Relaxed structures: Ag2ZnAsS4

One point defect at a time was put into Ag2ZnAsS4: Zn vacancy; Ag-on-As antisite; Ag vacancy (site 1 of 2). The perfect cell has 32 atoms. Its lattice was held, and the atoms relaxed.

Ag2ZnAsS4 (I-4), relaxed in r2SCAN+D3(BJ)-ATM:
{"group": "I-4", "cell": {"a": 5.765, "c": 10.564}, "sites": [["Ag", "2a", 0, 0, 0], ["Ag", "2d", 0, 0.5, 0.75], ["As", "2c", 0, 0.5, 0.25], ["S", "8g", 0.2221, 0.2489, 0.3758], ["Zn", "2b", 0, 0, 0.5]]}

A neutral Zn vacancy in Ag2ZnAsS4 (I-4), 32-atom cell, relaxed in r2SCAN:
{"group": "I-4", "cell": {"a": 8.176, "c": 21.289}, "sites": [["Ag", "4e", 0, 0, 0.2537], ["Ag", "4f", 0, 0.5, 0.0109], ["Ag", "8g", 0.2231, 0.7527, 0.3795], ["As", "8g", 0.2432, 0.7544, 0.1244], ["S", "8g", 0.0078, 0.7385, 0.1875], ["S", "8g", 0.013, 0.2385, 0.9372], ["S", "8g", 0.0197, 0.7327, 0.6846], ["S", "8g", 0.047, 0.2246, 0.4391], ["Zn", "2a", 0, 0, 0], ["Zn", "2c", 0, 0.5, 0.25], ["Zn", "2d", 0, 0.5, 0.75]]}

A neutral Zn vacancy in Ag2ZnAsS4 (I-4), 32-atom cell, relaxed in PBEsol:
{"group": "I-4", "cell": {"a": 8.038, "c": 21.356}, "sites": [["Ag", "4e", 0, 0, 0.2537], ["Ag", "4f", 0, 0.5, 0.0121], ["Ag", "8g", 0.2254, 0.7489, 0.3802], ["As", "8g", 0.2441, 0.7539, 0.1241], ["S", "8g", 0.004, 0.7411, 0.188], ["S", "8g", 0.0088, 0.2432, 0.9384], ["S", "8g", 0.0137, 0.7353, 0.6844], ["S", "8g", 0.0408, 0.223, 0.4401], ["Zn", "2a", 0, 0, 0], ["Zn", "2c", 0, 0.5, 0.25], ["Zn", "2d", 0, 0.5, 0.75]]}

A neutral Zn vacancy in Ag2ZnAsS4 (I-4), 32-atom cell, relaxed in r2SCAN+D3(BJ)-ATM:
{"group": "I-4", "cell": {"a": 8.152, "c": 21.128}, "sites": [["Ag", "4e", 0, 0, 0.2535], ["Ag", "4f", 0, 0.5, 0.0118], ["Ag", "8g", 0.2203, 0.7523, 0.3804], ["As", "8g", 0.2438, 0.7551, 0.1241], ["S", "8g", 0.0068, 0.7384, 0.1872], ["S", "8g", 0.012, 0.2391, 0.9372], ["S", "8g", 0.0184, 0.7328, 0.6844], ["S", "8g", 0.0487, 0.222, 0.4406], ["Zn", "2a", 0, 0, 0], ["Zn", "2c", 0, 0.5, 0.25], ["Zn", "2d", 0, 0.5, 0.75]]}

A neutral Ag-on-As antisite in Ag2ZnAsS4 (I-4), 32-atom cell, relaxed in r2SCAN:
{"group": "I-4", "cell": {"a": 8.176, "c": 21.289}, "sites": [["Ag", "2d", 0, 0.5, 0.75], ["Ag", "4e", 0, 0, 0.2644], ["Ag", "4f", 0, 0.5, 0.5155], ["Ag", "8g", 0.2425, 0.7493, 0.6225], ["As", "2a", 0, 0, 0], ["As", "2b", 0, 0, 0.5], ["As", "2c", 0, 0.5, 0.25], ["S", "8g", 0.0065, 0.7539, 0.4466], ["S", "8g", 0.0095, 0.2776, 0.1902], ["S", "8g", 0.02, 0.2614, 0.6792], ["S", "8g", 0.023, 0.7868, 0.9344], ["Zn", "8g", 0.2242, 0.7506, 0.3753]]}

A neutral Ag-on-As antisite in Ag2ZnAsS4 (I-4), 32-atom cell, relaxed in PBEsol:
{"group": "I-4", "cell": {"a": 8.038, "c": 21.356}, "sites": [["Ag", "2d", 0, 0.5, 0.75], ["Ag", "4e", 0, 0, 0.2585], ["Ag", "4f", 0, 0.5, 0.5122], ["Ag", "8g", 0.2458, 0.7527, 0.6224], ["As", "2a", 0, 0, 0], ["As", "2b", 0, 0, 0.5], ["As", "2c", 0, 0.5, 0.25], ["S", "8g", 0.0083, 0.7496, 0.4441], ["S", "8g", 0.0086, 0.2701, 0.1897], ["S", "8g", 0.0132, 0.2581, 0.6816], ["S", "8g", 0.0173, 0.778, 0.9332], ["Zn", "8g", 0.2306, 0.7535, 0.3746]]}

A neutral Ag-on-As antisite in Ag2ZnAsS4 (I-4), 32-atom cell, relaxed in r2SCAN+D3(BJ)-ATM:
{"group": "I-4", "cell": {"a": 8.152, "c": 21.128}, "sites": [["Ag", "2d", 0, 0.5, 0.75], ["Ag", "4e", 0, 0, 0.2631], ["Ag", "4f", 0, 0.5, 0.5168], ["Ag", "8g", 0.2424, 0.7496, 0.6224], ["As", "2a", 0, 0, 0], ["As", "2b", 0, 0, 0.5], ["As", "2c", 0, 0.5, 0.25], ["S", "8g", 0.0059, 0.7528, 0.4469], ["S", "8g", 0.009, 0.277, 0.1899], ["S", "8g", 0.0203, 0.2607, 0.6793], ["S", "8g", 0.0234, 0.787, 0.9339], ["Zn", "8g", 0.2233, 0.75, 0.3753]]}

A neutral Ag vacancy (site 1 of 2) in Ag2ZnAsS4 (I-4), 32-atom cell, relaxed in r2SCAN:
{"group": "I-4", "cell": {"a": 8.176, "c": 21.289}, "sites": [["Ag", "2b", 0, 0, 0.5], ["Ag", "2c", 0, 0.5, 0.25], ["Ag", "2d", 0, 0.5, 0.75], ["Ag", "8g", 0.2351, 0.2465, 0.8789], ["As", "8g", 0.2488, 0.7488, 0.8758], ["S", "8g", 0.0089, 0.2365, 0.6851], ["S", "8g", 0.0131, 0.2342, 0.1871], ["S", "8g", 0.0174, 0.7341, 0.4374], ["S", "8g", 0.0316, 0.7457, 0.9415], ["Zn", "4e", 0, 0, 0.2513], ["Zn", "4f", 0, 0.5, 0.5035]]}

A neutral Ag vacancy (site 1 of 2) in Ag2ZnAsS4 (I-4), 32-atom cell, relaxed in PBEsol:
{"group": "I-4", "cell": {"a": 8.038, "c": 21.356}, "sites": [["Ag", "2b", 0, 0, 0.5], ["Ag", "2c", 0, 0.5, 0.25], ["Ag", "2d", 0, 0.5, 0.75], ["Ag", "8g", 0.2345, 0.2467, 0.8791], ["As", "8g", 0.2486, 0.2506, 0.624], ["S", "8g", 0.0053, 0.2392, 0.6857], ["S", "8g", 0.0099, 0.2369, 0.1874], ["S", "8g", 0.0109, 0.7363, 0.4378], ["S", "8g", 0.0272, 0.7497, 0.9419], ["Zn", "4e", 0, 0, 0.2512], ["Zn", "4f", 0, 0.5, 0.5039]]}

A neutral Ag vacancy (site 1 of 2) in Ag2ZnAsS4 (I-4), 32-atom cell, relaxed in r2SCAN+D3(BJ)-ATM:
{"group": "I-4", "cell": {"a": 8.152, "c": 21.128}, "sites": [["Ag", "2b", 0, 0, 0.5], ["Ag", "2c", 0, 0.5, 0.25], ["Ag", "2d", 0, 0.5, 0.75], ["Ag", "8g", 0.233, 0.2463, 0.8797], ["As", "8g", 0.2486, 0.7491, 0.8758], ["S", "8g", 0.0079, 0.2369, 0.6848], ["S", "8g", 0.012, 0.2343, 0.1872], ["S", "8g", 0.0172, 0.7342, 0.4371], ["S", "8g", 0.0325, 0.7478, 0.9428], ["Zn", "4e", 0, 0, 0.2516], ["Zn", "4f", 0, 0.5, 0.5034]]}
